Relaxed structures: Mg3CdO4

In Mg3CdO4, every Mg atom was replaced by Ca or Zn. Each began in the structure of Mg3CdO4, and the atoms and the lattice relaxed within its symmetry.

Mg3CdO4 (Pmmm), relaxed in HSE06 (our DFT code):
{"group": "Pmmm", "cell": {"a": 3.059, "b": 4.376, "c": 6.199}, "sites": [["Cd", "1c", 0, 0, 0.5], ["Mg", "1a", 0, 0, 0], ["Mg", "2t", 0.5, 0.5, 0.2395], ["O", "1e", 0, 0.5, 0], ["O", "1g", 0, 0.5, 0.5], ["O", "2s", 0.5, 0, 0.2239]]}

Mg3CdO4 (Pmmm), relaxed in vdW-DF2 (VASP):
{"group": "Pmmm", "cell": {"a": 3.125, "b": 4.486, "c": 6.353}, "sites": [["Cd", "1c", 0, 0, 0.5], ["Mg", "1a", 0, 0, 0], ["Mg", "2t", 0.5, 0.5, 0.2375], ["O", "1e", 0, 0.5, 0], ["O", "1g", 0, 0.5, 0.5], ["O", "2s", 0.5, 0, 0.2198]]}

Mg3CdO4 (Pmmm), relaxed in LDA (SIESTA):
{"group": "Pmmm", "cell": {"a": 3.041, "b": 4.346, "c": 6.149}, "sites": [["Cd", "1c", 0, 0, 0.5], ["Mg", "1a", 0, 0, 0], ["Mg", "2t", 0.5, 0.5, 0.2414], ["O", "1e", 0, 0.5, 0], ["O", "1g", 0, 0.5, 0.5], ["O", "2s", 0.5, 0, 0.2244]]}

Ca3CdO4 (Pmmm), relaxed in PBEsol (our DFT code):
{"group": "Pmmm", "cell": {"a": 3.366, "b": 4.75, "c": 6.674}, "sites": [["Ca", "1a", 0, 0, 0], ["Ca", "2t", 0.5, 0.5, 0.2536], ["Cd", "1c", 0, 0, 0.5], ["O", "1e", 0, 0.5, 0], ["O", "1g", 0, 0.5, 0.5], ["O", "2s", 0.5, 0, 0.2474]]}

Ca3CdO4 (Pmmm), relaxed in vdW-DF2 (VASP):
{"group": "Pmmm", "cell": {"a": 3.465, "b": 4.888, "c": 6.881}, "sites": [["Ca", "1a", 0, 0, 0], ["Ca", "2t", 0.5, 0.5, 0.2523], ["Cd", "1c", 0, 0, 0.5], ["O", "1e", 0, 0.5, 0], ["O", "1g", 0, 0.5, 0.5], ["O", "2s", 0.5, 0, 0.2442]]}

Ca3CdO4 (Pmmm), relaxed in LDA (SIESTA):
{"group": "Pmmm", "cell": {"a": 3.326, "b": 4.697, "c": 6.595}, "sites": [["Ca", "1a", 0, 0, 0], ["Ca", "2t", 0.5, 0.5, 0.2535], ["Cd", "1c", 0, 0, 0.5], ["O", "1e", 0, 0.5, 0], ["O", "1g", 0, 0.5, 0.5], ["O", "2s", 0.5, 0, 0.2473]]}

Zn3CdO4 (Pmmm), unstable to distortion according to a learned potential, relaxed in PBEsol (our DFT code):
{"group": "Pmmm", "cell": {"a": 3.071, "b": 4.421, "c": 6.221}, "sites": [["Cd", "1c", 0, 0, 0.5], ["O", "1e", 0, 0.5, 0], ["O", "1g", 0, 0.5, 0.5], ["O", "2s", 0.5, 0, 0.2256], ["Zn", "1a", 0, 0, 0], ["Zn", "2t", 0.5, 0.5, 0.2396]]}

Zn3CdO4 (Pmmm), unstable to distortion according to a learned potential, relaxed in r2SCAN (our DFT code):
{"group": "Pmmm", "cell": {"a": 3.074, "b": 4.431, "c": 6.227}, "sites": [["Cd", "1c", 0, 0, 0.5], ["O", "1e", 0, 0.5, 0], ["O", "1g", 0, 0.5, 0.5], ["O", "2s", 0.5, 0, 0.2257], ["Zn", "1a", 0, 0, 0], ["Zn", "2t", 0.5, 0.5, 0.2393]]}

Zn3CdO4 (Pmmm), unstable to distortion according to a learned potential, relaxed in vdW-DF2 (VASP):
{"group": "Pmmm", "cell": {"a": 3.185, "b": 4.621, "c": 6.448}, "sites": [["Cd", "1c", 0, 0, 0.5], ["O", "1e", 0, 0.5, 0], ["O", "1g", 0, 0.5, 0.5], ["O", "2s", 0.5, 0, 0.2257], ["Zn", "1a", 0, 0, 0], ["Zn", "2t", 0.5, 0.5, 0.239]]}

Zn3CdO4 (Pmmm), unstable to distortion according to a learned potential, relaxed in LDA (SIESTA):
{"group": "Pmmm", "cell": {"a": 3.032, "b": 4.342, "c": 6.144}, "sites": [["Cd", "1c", 0, 0, 0.5], ["O", "1e", 0, 0.5, 0], ["O", "1g", 0, 0.5, 0.5], ["O", "2s", 0.5, 0, 0.2249], ["Zn", "1a", 0, 0, 0], ["Zn", "2t", 0.5, 0.5, 0.2393]]}
